Zr4V4Al3Ga (Amm2)

This crystal was derived from ZrNbGa (I4/mmm) by replacing 75% of the Ga by Al in an ordered pattern, then replacing Nb by V.

PBEsol: plane-wave DFT, gave the structure
HSE12+SOC: hybrid DFT, relaxed for itself
PET-OMAD-S: machine-learned potential, relaxed for itself

Computing times, on virtual CPUs of a shared AMD EPYC server
Method | k-points | One run
PBEsol | 6×6×6 | 70 s on 1 CPU
r2SCAN | 6×6×6 | 72 s on 1 CPU
HSE12+SOC | 6×6×6 | 8.8 min on 16 CPUs
PET-OMAD-S | n/a | under 1 s on 1 CPU
PBEsol+DMFT (w2dynamics) | 6×8×8 | not given
One run is the wall time to compute the 12-atom cell from scratch, at fixed geometry with those k-points, plus any analysis of its bands, orbitals and charges, which differs between methods. DMFT's k-points and times are for primitive cells, which can have fewer atoms, and one run covers its bands and all the iterations of its loop.

PBEsol: This metal's shear constants change too much with the k-mesh or smearing to give. HSE12+SOC tends to make a metal's bands too wide and its moments too large, so a GGA is often nearer to measurement. HSE12 is a refit of the screened hybrid HSE06, with more exact exchange. The density of states is a broadened average over interpolated bands, and can be 20% or more from the value at the Fermi level itself.

Property | Method and value
Formation energy (eV/atom) | PBEsol gives −0.256, PET-OMAD-S gives −0.255
Volume per atom (Å³) | PBEsol gives 17.12, HSE12+SOC gives 17.33, PET-OMAD-S gives 17.18
Bulk modulus (GPa) | PBEsol gives 134
Density of states within 0.4 eV of E_F (states/eV per atom) | PBEsol gives 1.00, HSE12+SOC gives 0.62
Highest phonon at Γ (cm⁻¹) | PBEsol gives 366, PET-OMAD-S gives 365

It has no band gap in PBEsol, and the states at the Fermi level are mainly V d and Zr d. It has none in HSE12+SOC either. Dynamical mean-field theory (PBEsol+DMFT in w2dynamics; U = 4.9 eV and J = 0.64 eV on V d) describes the paramagnet at 600 K. Such results depend on U and J. The paramagnet is a Fermi liquid. It has a mass enhancement of 1.2 and no large unscreened d moment.

At 0 K, PBEsol finds no imaginary vibration at the zone centre, though PET-OMAD-S finds it unstable, with imaginary vibration at the zone centre (down to 49i cm⁻¹).

The crystal is orthorhombic (Amm2). Its primitive cell in extended XYZ format, in Å:
12
Lattice="-3.7128 3.7128 0 -3.7128 -3.7128 0 -1.8564 -1.8564 7.4513" pbc="T T T"
Al -3.713 -3.713 5.589
Al -3.713 0 5.592
Al -5.569 -1.856 1.864
Ga -1.856 -1.856 1.866
Zr -3.713 -3.713 2.661
Zr -3.713 0 2.66
Zr -5.569 -1.856 4.775
Zr -1.856 -1.856 4.768
V -3.713 1.856 0.007
V -3.712 -1.856 0.007
V -1.856 -0.001 0.007
V -5.569 0.001 0.007